Crystal record: VCuZn6 (P4/mmm)

This crystal was modelled from MnCuZn6 (P4/mmm) by replacing Mn by V.

We optimised the atoms and lattice with plane-wave r2SCAN in our DFT code, keeping the symmetry. For comparison we relaxed it with the hybrid HSE06 (our DFT code), PBEsol (our DFT code) and the hybrid HISS (our DFT code).

Computing times, on virtual CPUs of a shared Intel Xeon server
Method | k-points | One run
r2SCAN (our DFT code) | 9×9×5 | 79 s on 1 CPU
PBEsol (our DFT code) | 9×9×5 | 54 s on 1 CPU
TASK (VASP) | 9×9×5 | not given
r2SCAN+rVV10 (our DFT code) | 9×9×5 | 50 s on 1 CPU
HSE06 (our DFT code) | 7×7×4 | 70 s on 4 CPUs
HISS (our DFT code) | 7×7×4 | 67 s on 4 CPUs
PBEsol+DMFT (w2dynamics) | 10×10×6 | not given
One run is the wall time to compute the 8-atom cell from scratch, at fixed geometry with those k-points, plus any analysis of its bands, orbitals and charges, which differs between methods. DMFT's k-points and times are for primitive cells, which can have fewer atoms, and one run covers its bands and all the iterations of its loop.

HSE06 tends to make a metal's bands too wide and its moments too large, so a GGA is often nearer to measurement. HISS tends to make a metal's bands too wide and its moments too large, so a GGA is often nearer to measurement. HISS is a doubly range-separated hybrid on PBE, with exact exchange only at middle range. The density of states is a broadened average over interpolated bands, and can be 20% or more from the value at the Fermi level itself.

The crystal is tetragonal (P4/mmm). Its primitive cell in POSCAR format:
VCuZn6
1.0
-3.9494 0 0
0 -3.9494 0
0 0 6.8731
V Cu Zn
1 1 6
Direct
0 0 0
0 0 0.5
0.5 0.5 0
0.5 0.5 0.5
0 0.5 0.2556
0 0.5 0.7444
0.5 0 0.2556
0.5 0 0.7444

Property | r2SCAN | HSE06 | PBEsol | HISS
Formation energy (eV/atom) | −0.020 | −0.002 | −0.011 | n/a
Volume per atom (Å³) | 13.40 | 13.91 | 13.22 | 13.75
Bulk modulus (GPa) | n/a | 105 | 124 | n/a
Density of states at E_F (states/eV per atom) | 0.38 | 0.30 | 0.45 | 0.30
Shear modulus (GPa) | n/a | 54 | 47 | n/a
Debye temperature from elasticity (K) | n/a | 370 | 344 | n/a
Highest phonon at Γ (cm⁻¹) | 258 | 257 | 257 | 271

It has no band gap in r2SCAN, and the states at the Fermi level are mainly V d and Zn p. It has none in HSE06 or HISS either. The machine-learned potential SevenNet-0 has no result, as it relaxes the crystal to another structure. Dynamical mean-field theory (PBEsol+DMFT in w2dynamics; U = 4.9 eV and J = 0.64 eV on V d) describes the paramagnet at 600 K. Such results depend on U and J. The paramagnet is a metal whose quasiparticles are damped, so its mass enhancement is rough. It has a mass enhancement of 1.9 and unscreened d moments of up to 1.4 μB.

At 0 K, r2SCAN finds no imaginary vibration at the zone centre.